Relaxed structures: HfZr2TiSi4

In HfZr2TiSi4, one Ti atom in 4 was replaced by Nb or Mo. All runs used one cell of 32 atoms, in which the atoms and the lattice relaxed.

Nb substituting for Ti in HfZr2TiSi4 (Pm), 1 in 4, relaxed in r2SCAN:
32
Lattice="-5.2015 0 -6.8467 5.2529 0 -6.8859 5.2272 -7.4938 -0.0196" pbc="T T T"
Zr 0.711 -1.872 -12.528
Ti 3.31 -3.738 -11.523
Si 0.761 -3.742 -10.617
Si 0.747 0 -10.613
Si 4.503 -5.619 -10.08
Si -0.724 -1.875 -10.06
Zr 1.988 -5.619 -9.107
Zr 7.218 -5.622 -9.128
Zr 1.991 -1.872 -9.108
Hf -0.622 -3.746 -8.072
Hf 4.605 -3.748 -8.092
Hf -0.619 0 -8.068
Si 7.168 -3.748 -7.164
Si 1.941 -3.746 -7.145
Si -3.283 0 -7.133
Si 1.945 0 -7.143
Si 3.368 -5.613 -6.533
Si 8.593 -5.618 -6.538
Si -1.859 -1.881 -6.514
Si 3.366 -1.875 -6.518
Zr 0.685 -5.622 -5.662
Zr 5.911 -5.62 -5.679
Zr 0.684 -1.874 -5.659
Ti 3.284 -3.755 -4.656
Ti 3.283 0 -4.66
Nb -1.944 0 -4.633
Si 0.735 -3.752 -3.751
Si 0.735 0 -3.744
Si 4.492 -5.608 -3.201
Si -0.735 -1.886 -3.181
Zr 1.963 -1.875 -2.24
Hf -0.653 0 -1.209

Nb substituting for Ti in HfZr2TiSi4 (Pm), 1 in 4, relaxed in PBEsol:
32
Lattice="-5.1685 0 -6.7908 5.224 0 -6.833 5.1962 -7.4594 -0.0211" pbc="T T T"
Zr 0.714 -1.863 -12.43
Ti 3.294 -3.72 -11.432
Si 0.771 -3.725 -10.535
Si 0.756 0 -10.53
Si 4.472 -5.592 -10.005
Si -0.724 -1.867 -9.983
Zr 7.176 -5.597 -9.056
Zr 1.978 -5.593 -9.033
Zr 1.98 -1.863 -9.035
Hf -0.62 -3.729 -8.008
Hf 4.576 -3.73 -8.03
Hf -0.617 0 -8.005
Si 1.924 -3.728 -7.09
Si 7.12 -3.731 -7.111
Si -3.27 0 -7.078
Si 1.928 0 -7.087
Si 3.357 -5.587 -6.48
Si 8.55 -5.592 -6.484
Si -1.84 -1.873 -6.459
Si 3.354 -1.867 -6.463
Zr 0.687 -5.596 -5.618
Zr 5.881 -5.594 -5.637
Zr 0.685 -1.865 -5.615
Ti 3.266 -3.74 -4.62
Nb -1.931 0 -4.595
Ti 3.265 0 -4.623
Si 0.743 -3.734 -3.723
Si 0.744 0 -3.716
Si 4.46 -5.582 -3.178
Si -0.736 -1.878 -3.157
Zr 1.95 -1.866 -2.221
Hf -0.652 0 -1.199

Mo substituting for Ti in HfZr2TiSi4 (Pm), 1 in 4, relaxed in r2SCAN:
32
Lattice="-5.1817 0 -6.817 5.2495 0 -6.8687 5.2156 -7.4921 -0.0259" pbc="T T T"
Zr 0.724 -1.872 -12.484
Ti 3.309 -3.737 -11.485
Si 0.766 -3.745 -10.58
Si 0.798 0 -10.591
Si 4.506 -5.623 -10.051
Si -0.709 -1.869 -10.025
Zr 1.987 -5.63 -9.076
Zr 7.214 -5.619 -9.101
Zr 1.998 -1.873 -9.076
Hf 4.604 -3.747 -8.073
Hf -0.611 -3.745 -8.047
Hf -0.598 0 -8.035
Si 1.949 -3.755 -7.121
Si 7.165 -3.737 -7.147
Si -3.263 0 -7.087
Si 1.957 0 -7.119
Si 3.368 -5.625 -6.494
Si 8.58 -5.613 -6.525
Si -1.848 -1.867 -6.468
Si 3.364 -1.88 -6.499
Zr 5.91 -5.615 -5.672
Zr 0.691 -5.62 -5.641
Zr 0.694 -1.877 -5.646
Ti 3.275 -3.755 -4.642
Mo -1.924 0 -4.624
Ti 3.283 0 -4.648
Si 0.732 -3.747 -3.737
Si 0.721 0 -3.743
Si 4.475 -5.621 -3.217
Si -0.741 -1.871 -3.191
Zr 1.953 -1.862 -2.233
Hf -0.654 0 -1.204

Mo substituting for Ti in HfZr2TiSi4 (Pm), 1 in 4, relaxed in PBEsol:
32
Lattice="-5.1501 0 -6.7618 5.2212 0 -6.8159 5.1857 -7.4578 -0.027" pbc="T T T"
Zr 0.727 -1.863 -12.386
Ti 3.293 -3.72 -11.394
Si 0.774 -3.728 -10.499
Si 0.805 0 -10.508
Si 4.476 -5.597 -9.975
Si -0.71 -1.861 -9.948
Zr 1.977 -5.603 -9.003
Zr 7.173 -5.593 -9.031
Zr 1.987 -1.864 -9.003
Hf -0.61 -3.728 -7.984
Hf 4.576 -3.729 -8.011
Hf -0.596 0 -7.973
Si 1.931 -3.737 -7.067
Si 7.117 -3.721 -7.094
Si 1.94 0 -7.064
Si -3.252 0 -7.034
Si 8.539 -5.587 -6.471
Si 3.357 -5.598 -6.441
Si -1.829 -1.86 -6.414
Si 3.353 -1.871 -6.444
Zr 0.692 -5.594 -5.597
Zr 5.88 -5.59 -5.629
Zr 0.695 -1.867 -5.602
Ti 3.257 -3.738 -4.605
Mo -1.914 0 -4.585
Ti 3.266 0 -4.611
Si 0.739 -3.73 -3.71
Si 0.732 0 -3.714
Si 4.444 -5.595 -3.194
Si -0.742 -1.863 -3.167
Zr 1.941 -1.855 -2.214
Hf -0.653 0 -1.195
